Relaxed structures: MoCoSi

The amount of Ru in MoCoSi was varied, by putting it in place of one Co atom in cells of 24 and 12 atoms. In each cell the atoms and the lattice relaxed.

Ru substituting for Co in MoCoSi (F-43m), 12.5% Ru, spin-polarized, relaxed in PBEsol (VASP):
{"group": "F-43m", "cell": {"a": 11.051}, "sites": [["Co", "4b", 0, 0, 0.5], ["Co", "24g", 0.0033, 0.25, 0.75], ["Mo", "16e", 0.1266, 0.1266, 0.3734], ["Mo", "16e", 0.1292, 0.1292, 0.8708], ["Ru", "4a", 0, 0, 0], ["Si", "16e", 0.1229, 0.1229, 0.6229], ["Si", "16e", 0.1283, 0.1283, 0.1283]]}

Ru substituting for Co in MoCoSi (F-43m), 25% Ru, spin-polarized, relaxed in PBEsol (VASP):
{"group": "P-43m", "cell": {"a": 5.557}, "sites": [["Co", "3c", 0, 0.5, 0.5], ["Mo", "4e", 0.2598, 0.2598, 0.7402], ["Ru", "1a", 0, 0, 0], ["Si", "4e", 0.2537, 0.2537, 0.2537]]}
